Relaxed structures: ScAlAs2

In ScAlAs2, every Sc atom was replaced by Ga, Y or In. Each began in the structure of ScAlAs2, and the atoms and the lattice relaxed within its symmetry.

GaAlAs2 (P4/mmm), relaxed in PBEsol (VASP):
{"group": "P4/mmm", "cell": {"a": 3.741, "c": 5.266}, "sites": [["Al", "1a", 0, 0, 0], ["As", "1b", 0, 0, 0.5], ["As", "1c", 0.5, 0.5, 0], ["Ga", "1d", 0.5, 0.5, 0.5]]}

InAlAs2 (P4/mmm), unstable to distortion according to a learned potential, relaxed in PBEsol (VASP):
{"group": "P4/mmm", "cell": {"a": 3.879, "c": 5.46}, "sites": [["Al", "1a", 0, 0, 0], ["As", "1b", 0, 0, 0.5], ["As", "1c", 0.5, 0.5, 0], ["In", "1d", 0.5, 0.5, 0.5]]}

YAlAs2 (P4/mmm), held on the lattice of ScAlAs2, relaxed in PBEsol (VASP):
{"group": "P4/mmm", "cell": {"a": 3.763, "c": 5.453}, "sites": [["Al", "1a", 0, 0, 0], ["As", "1b", 0, 0, 0.5], ["As", "1c", 0.5, 0.5, 0], ["Y", "1d", 0.5, 0.5, 0.5]]}
